Y6IrTeSe (P-62c)

This crystal was modelled from Sc6IrTe2 (P-62m) by replacing 50% of the Te by Se in an ordered pattern, then replacing Sc by Y.

How was it computed?
The geometry is from r2SCAN (VASP, 500 eV cutoff) under symmetry constraints. Values from PBEsol (VASP) and the machine-learned potential PET-MAD-S 1.6 follow a separate relaxation.

Computing times, on virtual CPUs of a shared Intel Xeon server
Method | k-points | One run
r2SCAN (VASP) | 5×5×5 | 3.5 min on 12 CPUs
PBEsol (VASP) | 5×5×5 | 2.9 min on 8 CPUs
PET-MAD-S 1.6 | n/a | under 1 s on 1 CPU
One run is the wall time to compute the 18-atom cell from scratch, at fixed geometry with those k-points, plus any analysis of its bands, orbitals and charges, which differs between methods.

The density of states is a broadened average over interpolated bands, and can be 20% or more from the value at the Fermi level itself.

Where are the atoms?
The crystal is hexagonal (P-62c). Its primitive cell in POSCAR format:
Y6IrTeSe
1.0
0 0 -8.0354
4.1031 -7.1068 0
-4.1031 -7.1068 0
Y Se Te Ir
12 2 2 2
Direct
0 0.398 0.602
0.5 0.398 0.602
0 0 0.398
0.5 0 0.398
0 0.602 0
0.5 0.602 0
0.75 0.7588 0.247
0.25 0.753 0.2412
0.75 0.9942 0.7588
0.25 0.0058 0.753
0.75 0.247 0.9942
0.25 0.2412 0.0058
0.75 0.6667 0.6667
0.25 0.3333 0.3333
0.25 0.6667 0.6667
0.75 0.3333 0.3333
0 0 0
0.5 0 0

What does the calculation predict?
Method | Formation energy (eV/atom) | Volume per atom (Å³) | Density of states within 0.4 eV of E_F (states/eV per atom)
r2SCAN | −1.000 | 26.03 | 0.92
PBEsol | −0.923 | 24.83 | 0.98
PET-MAD-S 1.6 | −1.003 | 26.05 | n/a

It has no band gap in r2SCAN, and the states at the Fermi level are mainly Y d.

What is known of its stability?
At 0 K, PET-MAD-S 1.6 finds it unstable, with imaginary vibration at the zone centre (down to 26i cm⁻¹).